Relaxed structures: GaTaO4

Films of GaTaO4 with (110) faces were cut to different thicknesses. Each has the bulk's composition, and bare surfaces. The in-plane lattice was held at the bulk's, and all atoms relaxed.

The (110) surface of GaTaO4 (I41/amd), 4.5 Å film, relaxed in PBEsol:
12
Lattice="5.5584 0 0 -1.8733 5.2333 0 0 0 16.9872" pbc="T T F"
O 0.915 1.307 6.445
O 2.771 3.927 6.445
Ta 0 0 7.434
Ga 1.843 2.617 7.487
O 4.16 1.245 8.1
O -0.475 3.989 8.1
O 1.38 1.245 8.887
O 2.305 3.989 8.887
Ga -0.937 2.617 9.5
Ta 2.779 0 9.553
O 3.694 1.307 10.542
O -0.009 3.927 10.542

The (110) surface of GaTaO4 (I41/amd), 6.8 Å film, relaxed in PBEsol:
18
Lattice="5.5584 0 0 -1.8733 5.2333 0 0 0 19.2596" pbc="T T F"
O 0.482 1.472 6.353
O 3.203 3.761 6.353
Ga 1.843 2.617 7.11
Ta 0 0 7.463
O 1.897 1.134 8.264
O 1.788 4.099 8.264
O 4.498 1.056 8.695
O -0.813 4.177 8.695
Ta 2.779 0 9.63
Ga -0.937 2.617 9.63
O 3.195 1.974 10.565
O 0.491 3.259 10.565
O 1.414 0.448 10.996
O 2.271 4.785 10.996
Ta 1.843 2.617 11.797
Ga 0 0 12.149
O 0.619 1.666 12.906
O 3.066 3.567 12.906

The (110) surface of GaTaO4 (I41/amd), 9.1 Å film, relaxed in PBEsol:
24
Lattice="5.5584 0 0 -1.8733 5.2333 0 0 0 21.532" pbc="T T F"
O 0.439 1.494 6.367
O 3.247 3.739 6.367
Ga 1.843 2.617 7.097
Ta 0 0 7.465
O 1.915 1.112 8.213
O 1.77 4.122 8.213
O 4.506 1.02 8.744
O -0.821 4.213 8.744
Ta 2.779 0 9.616
Ga -0.937 2.617 9.644
O 3.193 2.015 10.555
O 0.493 3.218 10.555
O 1.429 0.601 10.977
O 2.256 4.632 10.977
Ga 0 0 11.888
Ta 1.843 2.617 11.916
O 0.116 1.597 12.788
O 3.57 3.637 12.788
O 2.707 1.505 13.319
O 0.978 3.728 13.319
Ta -0.937 2.617 14.067
Ga 2.779 0 14.435
O 4.183 1.122 15.165
O -0.498 4.111 15.165
